Relaxed structures: Ta3Mo5

One point defect at a time was put into Ta3Mo5: Mo vacancy (site 4 of 4); Mo-on-Ta antisite (next to 10 Mo and 4 Ta); Ta vacancy (next to 8 Mo and 6 Ta). The perfect cell has 32 atoms. Its lattice was held, and the atoms relaxed.

A neutral Mo vacancy (site 4 of 4) in Ta3Mo5 (I4mm), 32-atom cell, relaxed in r2SCAN:
31
Lattice="-4.52 4.52 0 -4.52 -4.52 0 0 -4.52 12.8555" pbc="T T T"
Mo -2.26 -2.225 0.044
Mo -2.26 2.225 0.044
Ta -4.52 -2.26 1.664
Ta -6.78 0 1.71
Ta -2.26 0 1.677
Ta -4.52 2.26 1.664
Mo -4.517 -4.52 3.288
Mo -6.78 -2.27 3.325
Mo -2.26 -2.25 3.325
Mo -4.523 0 3.288
Mo -6.78 0 4.848
Mo -4.52 -2.26 4.856
Mo -2.26 0 4.864
Mo -4.52 2.26 4.856
Ta -6.78 -2.264 6.44
Ta -2.26 -2.256 6.44
Mo -4.518 -4.52 6.469
Mo -4.522 0 6.469
Ta -4.52 -6.78 8.125
Ta -6.78 -4.52 8.14
Ta -2.26 -4.52 8.124
Ta -4.52 -2.26 8.125
Mo -6.78 -2.293 9.747
Mo -2.26 -2.227 9.747
Mo -4.495 -4.52 9.761
Mo -4.545 0 9.761
Mo -4.52 -6.78 11.256
Mo -2.26 -4.52 11.297
Mo -4.52 -2.26 11.256
Ta -8.943 -4.52 12.779
Ta -4.617 -4.52 12.779

A neutral Mo vacancy (site 4 of 4) in Ta3Mo5 (I4mm), 32-atom cell, relaxed in PBEsol:
31
Lattice="-4.4919 4.4919 0 -4.4919 -4.4919 0 0 -4.4919 12.761" pbc="T T T"
Mo -2.246 -2.212 0.041
Mo -2.246 2.212 0.041
Ta -4.492 -2.246 1.652
Ta -6.738 0 1.694
Ta -2.246 0 1.66
Ta -4.492 2.246 1.652
Mo -4.489 -4.492 3.264
Mo -6.738 -2.254 3.295
Mo -2.246 -2.237 3.295
Mo -4.495 0 3.264
Mo -4.492 -2.246 4.821
Mo -6.738 0 4.814
Mo -2.246 0 4.83
Mo -4.492 2.246 4.821
Mo -4.491 -4.492 6.421
Ta -6.738 -2.25 6.397
Ta -2.246 -2.242 6.397
Mo -4.493 0 6.421
Ta -4.492 -6.738 8.064
Ta -6.738 -4.492 8.082
Ta -2.246 -4.492 8.068
Ta -4.492 -2.246 8.064
Mo -4.471 -4.492 9.684
Mo -6.738 -2.275 9.677
Mo -2.246 -2.217 9.677
Mo -4.513 0 9.684
Mo -4.492 -6.738 11.176
Mo -2.246 -4.492 11.213
Mo -4.492 -2.246 11.176
Ta -8.891 -4.492 12.69
Ta -4.585 -4.492 12.69

A neutral Mo-on-Ta antisite (next to 10 Mo and 4 Ta) in Ta3Mo5 (I4mm), 32-atom cell, relaxed in r2SCAN (doubtful: the result may have an error that comes from the set-up or the analysis):
{"group": "I4mm", "cell": {"a": 6.392, "c": 25.711}, "sites": [["Mo", "2a", 0, 0, 0.0013], ["Mo", "2a", 0, 0, 0.1292], ["Mo", "2a", 0, 0, 0.3779], ["Mo", "2a", 0, 0, 0.5014], ["Mo", "2a", 0, 0, 0.6296], ["Mo", "2a", 0, 0, 0.7509], ["Mo", "2a", 0, 0, 0.8782], ["Mo", "4b", 0, 0.5, 0.1286], ["Mo", "4b", 0, 0.5, 0.251], ["Mo", "4b", 0, 0.5, 0.3788], ["Mo", "8c", 0.2483, 0.2483, 0.6895], ["Mo", "8c", 0.2498, 0.2498, 0.4385], ["Ta", "2a", 0, 0, 0.2497], ["Ta", "4b", 0, 0.5, 0.4998], ["Ta", "8c", 0.2482, 0.2482, 0.8147], ["Ta", "8c", 0.2499, 0.2499, 0.0658]]}

A neutral Mo-on-Ta antisite (next to 10 Mo and 4 Ta) in Ta3Mo5 (I4mm), 32-atom cell, relaxed in PBEsol (doubtful: the result may have an error that comes from the set-up or the analysis):
{"group": "I4mm", "cell": {"a": 6.352, "c": 25.522}, "sites": [["Mo", "2a", 0, 0, 0.0013], ["Mo", "2a", 0, 0, 0.129], ["Mo", "2a", 0, 0, 0.378], ["Mo", "2a", 0, 0, 0.5015], ["Mo", "2a", 0, 0, 0.6294], ["Mo", "2a", 0, 0, 0.751], ["Mo", "2a", 0, 0, 0.8782], ["Mo", "4b", 0, 0.5, 0.1286], ["Mo", "4b", 0, 0.5, 0.251], ["Mo", "4b", 0, 0.5, 0.3786], ["Mo", "8c", 0.2484, 0.2484, 0.6895], ["Mo", "8c", 0.2498, 0.2498, 0.4385], ["Ta", "2a", 0, 0, 0.2499], ["Ta", "4b", 0, 0.5, 0.5], ["Ta", "8c", 0.2484, 0.2484, 0.8147], ["Ta", "8c", 0.2499, 0.2499, 0.0658]]}

A neutral Ta vacancy (next to 8 Mo and 6 Ta) in Ta3Mo5 (I4mm), 32-atom cell, relaxed in r2SCAN (doubtful: the result may have an error that comes from the set-up or the analysis):
31
Lattice="-4.52 4.52 0 -4.52 -4.52 0 0 -4.52 12.8555" pbc="T T T"
Mo -6.78 -2.258 0.027
Mo -2.26 -2.262 0.027
Ta -4.52 -2.26 1.684
Ta -6.78 0 1.677
Ta -2.26 0 1.686
Ta -4.52 2.26 1.684
Mo -4.517 -4.52 3.297
Mo -4.523 0 3.297
Mo -6.78 -2.255 3.351
Mo -2.26 -2.265 3.351
Mo -2.26 0 4.831
Mo -4.52 -2.26 4.875
Mo -6.78 0 4.873
Mo -4.52 2.26 4.875
Mo -4.478 -4.52 6.451
Ta -6.78 -2.389 6.5
Ta -2.26 -2.131 6.5
Mo -4.562 0 6.451
Ta -4.52 -6.78 8.133
Ta -2.26 -4.52 8.094
Ta -4.52 -2.26 8.133
Mo -4.559 -4.52 9.717
Mo -6.78 -2.26 9.71
Mo -2.26 -2.26 9.71
Mo -4.481 0 9.717
Mo -6.78 -4.52 11.247
Mo -4.52 -6.78 11.269
Mo -2.26 -4.52 11.253
Mo -4.52 -2.26 11.269
Ta -4.52 -4.52 12.827
Ta -4.52 0 12.827

A neutral Ta vacancy (next to 8 Mo and 6 Ta) in Ta3Mo5 (I4mm), 32-atom cell, relaxed in PBEsol (doubtful: the result may have an error that comes from the set-up or the analysis):
31
Lattice="-4.4919 4.4919 0 -4.4919 -4.4919 0 0 -4.4919 12.761" pbc="T T T"
Mo -6.738 -2.244 0.027
Mo -2.246 -2.248 0.027
Ta -4.492 -2.246 1.671
Ta -6.738 0 1.664
Ta -2.246 0 1.672
Ta -4.492 2.246 1.671
Mo -4.489 -4.492 3.274
Mo -6.738 -2.243 3.319
Mo -2.246 -2.249 3.319
Mo -4.495 0 3.274
Mo -4.492 -2.246 4.84
Mo -6.738 0 4.842
Mo -2.246 0 4.798
Mo -4.492 2.246 4.84
Mo -4.454 -4.492 6.407
Mo -4.53 0 6.407
Ta -6.738 -2.366 6.453
Ta -2.246 -2.126 6.453
Ta -2.246 -4.492 8.036
Ta -4.492 -6.738 8.07
Ta -4.492 -2.246 8.07
Mo -4.527 -4.492 9.641
Mo -6.738 -2.25 9.638
Mo -2.246 -2.242 9.638
Mo -4.456 0 9.641
Mo -4.492 -6.738 11.187
Mo -6.738 -4.492 11.166
Mo -2.246 -4.492 11.168
Mo -4.492 -2.246 11.187
Ta -4.492 -4.492 12.738
Ta -4.491 0 12.738
